Relaxed structures: Pb2CdSTe2

Films of Pb2CdSTe2 were cut with (10-10) or (11-20) faces. Each has the bulk's composition, and bare surfaces. Indices refer to the conventional cell of the ordered crystal (P-3m1). The in-plane lattice was held at the bulk's, and all atoms relaxed.

Pb2CdSTe2 (P-3m1), relaxed in HSE06:
{"group": "P-3m1", "cell": {"a": 4.381, "c": 10.659}, "sites": [["Cd", "1a", 0, 0, 0], ["Pb", "2d", "1/3", "2/3", 0.3478], ["S", "1b", 0, 0, 0.5], ["Te", "2d", "1/3", "2/3", 0.8425]]}

Pb2CdSTe2 (P-3m1), relaxed in r2SCAN+rVV10:
{"group": "P-3m1", "cell": {"a": 4.364, "c": 10.594}, "sites": [["Cd", "1a", 0, 0, 0], ["Pb", "2d", "1/3", "2/3", 0.3482], ["S", "1b", 0, 0, 0.5], ["Te", "2d", "1/3", "2/3", 0.8422]]}

The (10-10) surface of Pb2CdSTe2 (P-3m1), 11.3 Å film, relaxed in HSE06:
18
Lattice="4.3809 0 0 0 10.6593 0 0 0 23.0134" pbc="T T F"
Te 0 9.172 6.353
Pb 0 4.014 6.711
Cd 2.19 10.416 7.647
S 2.19 5.362 7.752
Te 0 1.85 8.739
Pb 0 7.303 8.725
Pb 2.19 3.823 10.275
Te 2.19 9.066 10.327
Cd 0 0 11.507
S 0 5.33 11.507
Te 2.19 1.593 12.686
Pb 2.19 6.836 12.738
Pb 0 3.357 14.288
Te 0 8.809 14.274
S 2.19 5.298 15.261
Cd 2.19 0.243 15.366
Pb 0 6.646 16.303
Te 0 1.487 16.66

The (10-10) surface of Pb2CdSTe2 (P-3m1), 11.3 Å film, relaxed in PBEsol:
18
Lattice="4.3372 0 0 0 10.5003 0 0 0 23.0134" pbc="T T F"
Te 0 9.024 6.425
Pb 0 3.935 6.765
Cd 2.169 10.263 7.713
S 2.169 5.301 7.782
Te 0 1.782 8.815
Pb 0 7.146 8.8
Pb 2.169 3.752 10.285
Te 2.169 8.916 10.35
Cd 0 0 11.507
S 0 5.25 11.507
Te 2.169 1.585 12.663
Pb 2.169 6.749 12.729
Pb 0 3.354 14.213
Te 0 8.718 14.199
S 2.169 5.199 15.231
Cd 2.169 0.237 15.3
Pb 0 6.566 16.248
Te 0 1.476 16.588

The (10-10) surface of Pb2CdSTe2 (P-3m1), 11.3 Å film, relaxed in r2SCAN:
18
Lattice="4.3891 0 0 0 10.675 0 0 0 23.0134" pbc="T T F"
Te 0 9.184 6.348
Pb 0 4.015 6.701
Cd 2.195 10.435 7.65
S 2.195 5.37 7.746
Te 0 1.85 8.744
Pb 0 7.304 8.726
Pb 2.195 3.828 10.276
Te 2.195 9.073 10.325
Cd 0 0 11.507
S 0 5.338 11.507
Te 2.195 1.602 12.689
Pb 2.195 6.847 12.738
Pb 0 3.371 14.288
Te 0 8.825 14.269
S 2.195 5.305 15.267
Cd 2.195 0.24 15.364
Pb 0 6.66 16.312
Te 0 1.491 16.666

The (10-10) surface of Pb2CdSTe2 (P-3m1), 11.3 Å film, relaxed in r2SCAN+rVV10:
18
Lattice="4.3646 0 0 0 10.5931 0 0 0 23.0134" pbc="T T F"
Te 0 9.095 6.372
Pb 0 3.956 6.713
S 2.182 5.322 7.746
Cd 2.182 10.35 7.676
Te 0 1.815 8.782
Pb 0 7.224 8.752
Pb 2.182 3.792 10.28
Te 2.182 8.989 10.335
Cd 0 0 11.507
S 0 5.297 11.507
Te 2.182 1.604 12.678
Pb 2.182 6.802 12.733
Te 0 8.779 14.231
Pb 0 3.369 14.261
Cd 2.182 0.243 15.338
S 2.182 5.271 15.267
Pb 0 6.637 16.3
Te 0 1.498 16.641

The (11-20) surface of Pb2CdSTe2 (P-3m1), 13.0 Å film, relaxed in HSE06:
36
Lattice="10.6593 0 0 0 7.5879 0 0 0 23.8398" pbc="T T F"
Te 1.742 1.753 5.631
Te 8.917 5.835 5.631
Pb 6.892 1.404 6.055
Pb 3.768 6.183 6.055
S 5.33 3.794 6.247
Cd 0 3.794 6.687
Cd 0 0 6.967
S 5.33 0 7.745
Pb 3.559 2.531 7.958
Pb 7.1 5.057 7.958
Te 8.853 2.124 8.22
Te 1.806 5.464 8.22
Te 1.759 1.638 10.711
Te 8.901 5.95 10.711
Pb 6.942 1.33 10.967
S 5.33 3.794 10.984
Pb 3.718 6.258 10.967
Cd 0 3.794 11.619
Cd 0 0 12.221
S 5.33 0 12.855
Pb 3.718 2.464 12.873
Pb 6.942 5.124 12.873
Te 8.901 2.156 13.129
Te 1.759 5.432 13.129
Te 1.806 1.67 15.62
Te 8.853 5.918 15.62
Pb 7.1 1.263 15.882
Pb 3.559 6.325 15.882
S 5.33 3.794 16.095
Cd 0 3.794 16.873
Cd 0 0 17.153
S 5.33 0 17.593
Pb 3.768 2.389 17.785
Pb 6.892 5.198 17.785
Te 8.917 2.041 18.208
Te 1.742 5.546 18.208

The (11-20) surface of Pb2CdSTe2 (P-3m1), 13.0 Å film, relaxed in PBEsol:
36
Lattice="10.5003 0 0 0 7.5122 0 0 0 23.8398" pbc="T T F"
Te 1.722 1.681 5.996
Te 8.778 5.831 5.996
Pb 6.779 1.373 6.494
S 5.25 3.756 6.528
Pb 3.721 6.139 6.494
Cd 0 3.756 6.862
Cd 0 0 7.398
S 5.25 0 8.253
Pb 3.531 2.564 8.373
Pb 6.969 4.948 8.373
Te 8.79 2.191 8.606
Te 1.71 5.321 8.606
Te 1.699 1.402 10.807
S 5.25 3.756 10.758
Te 8.801 6.11 10.807
Pb 6.806 1.253 11.001
Pb 3.694 6.259 11.001
Cd 0 3.756 11.179
Cd 0 0 12.661
Pb 3.694 2.503 12.839
Pb 6.806 5.01 12.839
Te 8.801 2.354 13.032
Te 1.699 5.159 13.032
S 5.25 0 13.081
Te 1.71 1.565 15.234
Te 8.79 5.947 15.234
Pb 6.969 1.192 15.467
Pb 3.531 6.32 15.467
S 5.25 3.756 15.586
Cd 0 3.756 16.442
Cd 0 0 16.978
S 5.25 0 17.312
Pb 3.721 2.383 17.346
Pb 6.779 5.129 17.346
Te 8.778 2.075 17.844
Te 1.722 5.437 17.844

The (11-20) surface of Pb2CdSTe2 (P-3m1), 13.0 Å film, relaxed in r2SCAN:
36
Lattice="10.675 0 0 0 7.6021 0 0 0 23.8398" pbc="T T F"
Te 1.736 1.747 5.756
Te 8.939 5.855 5.756
Pb 6.894 1.411 6.172
Pb 3.781 6.191 6.172
S 5.338 3.801 6.339
Cd 0 3.801 6.762
Cd 0 0 7.109
S 5.338 0 7.883
Pb 3.579 2.554 8.099
Pb 7.096 5.048 8.099
Te 8.871 2.151 8.341
Te 1.804 5.451 8.341
Te 1.76 1.576 10.753
Te 8.915 6.026 10.753
S 5.338 3.801 10.886
Pb 6.926 1.313 10.963
Pb 3.749 6.289 10.963
Cd 0 3.801 11.486
Cd 0 0 12.353
Pb 3.749 2.488 12.877
Pb 6.926 5.114 12.877
S 5.338 0 12.954
Te 8.915 2.225 13.087
Te 1.76 5.377 13.087
Te 1.804 1.65 15.499
Te 8.871 5.952 15.499
Pb 7.096 1.247 15.741
Pb 3.579 6.355 15.741
S 5.338 3.801 15.957
Cd 0 3.801 16.731
Cd 0 0 17.078
S 5.338 0 17.501
Pb 3.781 2.39 17.667
Pb 6.894 5.212 17.667
Te 8.939 2.054 18.084
Te 1.736 5.548 18.084

The (11-20) surface of Pb2CdSTe2 (P-3m1), 13.0 Å film, relaxed in r2SCAN+rVV10:
36
Lattice="10.5931 0 0 0 7.5597 0 0 0 23.8398" pbc="T T F"
Te 1.723 1.708 5.91
Te 8.871 5.852 5.91
Pb 6.849 1.403 6.349
Pb 3.744 6.157 6.349
S 5.297 3.78 6.464
Cd 0 3.78 6.83
Cd 0 0 7.324
S 5.297 0 8.075
Pb 3.563 2.556 8.272
Pb 7.031 5.004 8.272
Te 8.831 2.18 8.512
Te 1.763 5.38 8.512
Te 1.734 1.466 10.797
S 5.297 3.78 10.791
Te 8.859 6.093 10.797
Pb 6.863 1.273 10.98
Pb 3.73 6.286 10.98
Cd 0 3.78 11.275
Cd 0 0 12.564
Pb 3.73 2.507 12.859
Pb 6.863 5.053 12.859
S 5.297 0 13.049
Te 8.859 2.313 13.043
Te 1.734 5.246 13.043
Te 1.763 1.6 15.328
Te 8.831 5.96 15.328
Pb 7.031 1.224 15.568
Pb 3.563 6.336 15.568
S 5.297 3.78 15.765
Cd 0 3.78 16.515
Cd 0 0 17.01
S 5.297 0 17.376
Pb 3.744 2.377 17.491
Pb 6.849 5.183 17.491
Te 8.871 2.072 17.93
Te 1.723 5.488 17.93
